InCuS (Pma2)

InCuS was derived from InCuO (Pma2; itself made from Cu2O by substitution) by replacing O by S.

VASP relaxed the cell in rVV10, with PBE PAW potentials (S, Cu, In_d), a 520 eV cutoff, Gaussian smearing of 0.1 eV.

Computing times, on virtual CPUs of a shared Intel Xeon (Granite Rapids) server
Method | k-points | One run
rVV10 (VASP) | 4×7×3 | not given
r2SCAN (our DFT code) | 4×7×3 | 97 s on 1 CPU
HSE06 (our DFT code) | 2×4×2 | 5.9 min on 2 CPUs
One run is the wall time to compute the 12-atom cell from scratch, at fixed geometry with those k-points, plus any analysis of its bands, orbitals and charges, which differs between methods.

A machine-learned potential finds that this structure, once disturbed, distorts and gains at least 50 meV per atom. Relaxed with rVV10 (our DFT code) in place of rVV10 (VASP), this cell has proportions that differ by 2%, so its geometry is uncertain. The density of states is a broadened average over interpolated bands, and can be 20% or more from the value at the Fermi level itself. The formation energy's elemental references include the S8 molecule. The geometry comes from the rVV10 functional, which tends to make lattice constants too large, by up to about 3%.

{"space_group": "Pma2 (No. 28)", "abc_angstrom": [7.003, 4.216, 9.978], "angles": [90, 90, 90], "sites": [["S", "2c", 0.25, 0.6662, 0.4118], ["S", "2c", 0.25, 0.2952, 0.0295], ["Cu", "2c", 0.25, 0.6366, 0.1958], ["Cu", "2a", 0, 0, 0.0578], ["In", "2a", 0, 0, 0.5476], ["In", "2c", 0.25, 0.4315, 0.7575]]}

Formation energy (eV/atom): rVV10 gives −0.195
Volume per atom (Å³): rVV10 gives 24.55
Density of states within 0.4 eV of E_F (states/eV per atom): rVV10 gives 0.20

It has no band gap in rVV10, and the states at the Fermi level are mainly S p, In p and In s.